Orthorhombic Rb4Mg2SnSi from first principles

Rb4Mg2SnSi was built from Cs2MgPb (Cmcm) by replacing Pb by Si, then replacing 50% of the Si by Sn in an ordered pattern, then replacing Cs by Rb.

We optimised the atoms and lattice with plane-wave r2SCAN in VASP, keeping the symmetry. We then ran G0W0@r2SCAN (VASP) on the result. For comparison we relaxed it with PBEsol (VASP).

Computing times, on virtual CPUs of a shared Intel Xeon server
Method | k-points | One run
r2SCAN (VASP) | 4×4×4 | not given
r2SCAN (GPAW) | 4×4×4 | 2.3 min on 8 CPUs
PBEsol (VASP) | 4×4×4 | not given
LAK (VASP) | 4×4×4 | not given
mBEEF (VASP) | 4×4×4 | not given
PBE0-1/3 (VASP) | 3×3×3 | not given
HSE06 (VASP) | 3×3×3 | not given
G0W0@r2SCAN (VASP) | 2×2×2 | not given
evGW@r2SCAN (VASP) | 2×2×2 | not given
One run is the wall time to compute the 8-atom cell from scratch, at fixed geometry with those k-points, plus any analysis of its bands, orbitals and charges, which differs between methods. Semilocal runs correct the energies, forces and stresses of PBE0-1/3 (VASP) and HSE06 (VASP) for a coarse k-mesh, and a single run's time leaves them out.

The G0W0@r2SCAN gap is rough, as its basis and k-mesh aren't fully converged.

data_Rb4Mg2SnSi
_symmetry_space_group_name_H-M 'Amm2'
_symmetry_Int_Tables_number 38
_cell_length_a 6.592
_cell_length_b 11.338
_cell_length_c 8.732
_cell_angle_alpha 90
_cell_angle_beta 90
_cell_angle_gamma 90
loop_
_atom_site_label
_atom_site_fract_x
_atom_site_fract_y
_atom_site_fract_z
Mg1 0.2408 0 0.9897
Rb1 0.5 0.3338 0.1389
Rb2 0 0.1709 0.3717
Sn1 0.5 0 0.2416
Si1 0 0 0.7579

At 0 K, PBEsol finds no imaginary vibration at the zone centre.

Property | Method and value
Band gap (eV) | r2SCAN gives 0.42, G0W0@r2SCAN gives 0.63, PBEsol gives 0.13
Formation energy (eV/atom) | r2SCAN gives −0.116, PBEsol gives −0.045
Volume per atom (Å³) | r2SCAN gives 40.79, PBEsol gives 39.33
Bulk modulus (GPa) | r2SCAN gives 14, PBEsol gives 14
Harmonic-mean electron mass (m_e) | r2SCAN gives 0.154

In r2SCAN the gap is indirect; the valence edge is mainly Sn p and Si p. evGW@r2SCAN tends to overestimate gaps. The self-consistent evGW@r2SCAN in the program VASP gives a band gap of 0.70 eV. PBE0-1/3 typically makes a semiconductor's gap 1.1 eV too wide. The hybrid PBE0-1/3 in the program VASP disagrees on the band gap, giving 1.34 eV.